Relaxed structures: CuInSe2

In CuInSe2, a fraction x of the In atoms was replaced by Ga. Every composition used one cell of 8 atoms with 2 of these sites, and the atoms and the lattice relaxed.

CuInSe2 (I-42m), relaxed in r2SCAN (our DFT code):
{"group": "I-42m", "cell": {"a": 5.809, "c": 12.62}, "sites": [["Cu", "4e", 0, 0, 0.0993], ["In", "4d", 0, 0.5, 0.25], ["Se", "8i", 0.2262, 0.2262, 0.6201]]}

CuInSe2 (I-42m), relaxed in PBEsol (our DFT code):
{"group": "I-42m", "cell": {"a": 5.728, "c": 12.429}, "sites": [["Cu", "4e", 0, 0, 0.0997], ["In", "4d", 0, 0.5, 0.25], ["Se", "8i", 0.2225, 0.2225, 0.6165]]}

CuInSe2 (I-42m), relaxed in WC (Quantum ESPRESSO):
{"group": "I-42m", "cell": {"a": 5.711, "c": 12.37}, "sites": [["Cu", "4e", 0, 0, 0.0998], ["In", "4d", 0, 0.5, 0.25], ["Se", "8i", 0.221, 0.221, 0.6154]]}

CuInSe2 (I-42m), relaxed in r2SCAN+D4 (our DFT code):
{"group": "I-42m", "cell": {"a": 5.768, "c": 12.447}, "sites": [["Cu", "4e", 0, 0, 0.4003], ["In", "4d", 0, 0.5, 0.25], ["Se", "8i", 0.224, 0.224, 0.118]]}

Cu2InGaSe4 (I-4), relaxed in r2SCAN (our DFT code):
{"group": "I-4", "cell": {"a": 5.68, "c": 12.488}, "sites": [["Cu", "4e", 0, 0, 0.0995], ["Ga", "2c", 0, 0.5, 0.25], ["In", "2d", 0, 0.5, 0.75], ["Se", "8g", 0.2071, 0.7624, 0.3745]]}

Cu2InGaSe4 (I-4), relaxed in WC (Quantum ESPRESSO):
{"group": "I-4", "cell": {"a": 5.599, "c": 12.217}, "sites": [["Cu", "4e", 0, 0, 0.1003], ["Ga", "2c", 0, 0.5, 0.25], ["In", "2d", 0, 0.5, 0.75], ["Se", "8g", 0.2024, 0.7675, 0.3791]]}

Cu2InGaSe4 (I-4), relaxed in r2SCAN+D4 (our DFT code):
{"group": "I-4", "cell": {"a": 5.646, "c": 12.289}, "sites": [["Cu", "4e", 0, 0, 0.1], ["Ga", "2c", 0, 0.5, 0.25], ["In", "2d", 0, 0.5, 0.75], ["Se", "8g", 0.205, 0.7643, 0.3767]]}

CuGaSe2 (I-42m), relaxed in r2SCAN (our DFT code):
{"group": "I-42m", "cell": {"a": 5.542, "c": 12.471}, "sites": [["Cu", "4e", 0, 0, 0.4014], ["Ga", "4d", 0, 0.5, 0.25], ["Se", "8i", 0.2183, 0.2183, 0.1311]]}

CuGaSe2 (I-42m), relaxed in PBEsol (our DFT code):
{"group": "I-42m", "cell": {"a": 5.487, "c": 12.249}, "sites": [["Cu", "4e", 0, 0, 0.4003], ["Ga", "4d", 0, 0.5, 0.25], ["Se", "8i", 0.2148, 0.2148, 0.1277]]}

CuGaSe2 (I-42m), relaxed in WC (Quantum ESPRESSO):
{"group": "I-42m", "cell": {"a": 5.48, "c": 12.176}, "sites": [["Cu", "4e", 0, 0, 0.0998], ["Ga", "4d", 0, 0.5, 0.25], ["Se", "8i", 0.2138, 0.2138, 0.6266]]}

CuGaSe2 (I-42m), relaxed in r2SCAN+D4 (our DFT code):
{"group": "I-42m", "cell": {"a": 5.513, "c": 12.252}, "sites": [["Cu", "4e", 0, 0, 0.4007], ["Ga", "4d", 0, 0.5, 0.25], ["Se", "8i", 0.2165, 0.2165, 0.1289]]}
